Tetragonal BaAu2Ga2 from first principles

The starting structure is a calculated one from the Open Quantum Materials Database.

Our DFT code relaxed the cell in r2SCAN, with our DFT code's soft PAW datasets, plane waves to 500 eV, Gaussian smearing of 0.1 eV. A copy was also relaxed with PBEsol (our DFT code), r2SCAN+D3(BJ)-ATM+SOC (our DFT code) and the machine-learned potential PET-OMat-S.

Computing times, on virtual CPUs of a shared Intel Xeon server
Method | k-points | One run
r2SCAN (our DFT code) | 9×9×9 | 55 s on 1 CPU
r2SCAN (VASP) | 9×9×9 | not given
PBEsol (our DFT code) | 9×9×9 | 34 s on 1 CPU
MGGAC (VASP) | 9×9×9 | not given
r2SCAN+D3(BJ)-ATM+SOC (our DFT code) | 9×9×9 | 2 min on 1 CPU
HSE06 (our DFT code) | 9×9×9 | 70 s on 8 CPUs
PET-OMat-S | n/a | under 1 s on 1 CPU
One run is the wall time to compute the 5-atom cell from scratch, at fixed geometry with those k-points, plus any analysis of its bands, orbitals and charges, which differs between methods.

The density of states is a broadened average over interpolated bands, and can be 20% or more from the value at the Fermi level itself.

data_BaAu2Ga2
_symmetry_space_group_name_H-M 'I4/mmm'
_symmetry_Int_Tables_number 139
_cell_length_a 4.579
_cell_length_b 4.579
_cell_length_c 11.068
_cell_angle_alpha 90
_cell_angle_beta 90
_cell_angle_gamma 90
loop_
_atom_site_label
_atom_site_fract_x
_atom_site_fract_y
_atom_site_fract_z
Ga1 0 0.5 0.25
Ba1 0 0 0
Au1 0 0 0.3667

Property | Method and value
Formation energy (eV/atom) | r2SCAN gives −0.616, PBEsol gives −0.584, r2SCAN+D3(BJ)-ATM+SOC gives −0.629, PET-OMat-S gives −0.571
Volume per atom (Å³) | r2SCAN gives 23.20, PBEsol gives 22.43, r2SCAN+D3(BJ)-ATM+SOC gives 22.67, PET-OMat-S gives 23.98
Bulk modulus (GPa) | PBEsol gives 71, PET-OMat-S gives 56
Density of states at E_F (states/eV per atom) | r2SCAN gives 0.53, PBEsol gives 0.57, r2SCAN+D3(BJ)-ATM+SOC gives 0.53
Shear modulus (GPa) | PBEsol gives 19, PET-OMat-S gives 16
Debye temperature from elasticity (K) | PBEsol gives 166, PET-OMat-S gives 152

It has no band gap in r2SCAN. It has none in HSE06 either.

At 0 K, PBEsol finds no imaginary vibration at the zone centre.